Relaxed structures: ZrSiO4

In ZrSiO4, every Zr atom was replaced by Ge, Sn or Hf. Each began in the structure of ZrSiO4, and the atoms and the lattice relaxed within its symmetry.

ZrSiO4 (I41/a), relaxed in BLYP (SIESTA):
{"group": "I4_1/a", "origin": 2, "cell": {"a": 4.815, "c": 10.755}, "sites": [["O", "16f", 0.1593, 0.0095, 0.7981], ["Si", "4a", 0, 0.25, 0.125], ["Zr", "4b", 0, 0.25, 0.625]]}

SnSiO4 (I41/a), relaxed in PBEsol (VASP):
{"group": "I4_1/a", "origin": 2, "cell": {"a": 4.684, "c": 10.696}, "sites": [["O", "16f", 0.1672, 0.0096, 0.798], ["Si", "4a", 0, 0.25, 0.125], ["Sn", "4b", 0, 0.25, 0.625]]}

SnSiO4 (I41/a), relaxed in BLYP (SIESTA):
{"group": "I4_1/a", "origin": 2, "cell": {"a": 4.772, "c": 11.271}, "sites": [["O", "16f", 0.1686, 0.0059, 0.2999], ["Si", "4b", 0, 0.25, 0.625], ["Sn", "4a", 0, 0.25, 0.125]]}

HfSiO4 (I41/a), relaxed in PBEsol (VASP) (doubtful):
{"group": "I4_1/a", "origin": 2, "cell": {"a": 4.713, "c": 10.365}, "sites": [["Hf", "4b", 0, 0.25, 0.625], ["O", "16f", 0.1603, 0.0116, 0.7962], ["Si", "4a", 0, 0.25, 0.125]]}

HfSiO4 (I41/a), relaxed in r2SCAN (VASP):
{"group": "I4_1/a", "origin": 2, "cell": {"a": 4.71, "c": 10.412}, "sites": [["Hf", "4a", 0, 0.25, 0.125], ["O", "16f", 0.1588, 0.011, 0.2973], ["Si", "4b", 0, 0.25, 0.625]]}

GeSiO4 (I41/a), held on the lattice of ZrSiO4, relaxed in PBEsol (VASP):
{"group": "I4_1/a", "origin": 2, "cell": {"a": 4.739, "c": 10.463}, "sites": [["Ge", "4b", 0, 0.25, 0.625], ["O", "16f", 0.2047, 0.0103, 0.8056], ["Si", "4a", 0, 0.25, 0.125]]}

GeSiO4 (I41/a), held on the lattice of ZrSiO4, relaxed in BLYP (SIESTA):
{"group": "I4_1/a", "origin": 2, "cell": {"a": 4.815, "c": 10.757}, "sites": [["Ge", "4b", 0, 0.25, 0.625], ["O", "16f", 0.2009, 0.007, 0.804], ["Si", "4a", 0, 0.25, 0.125]]}
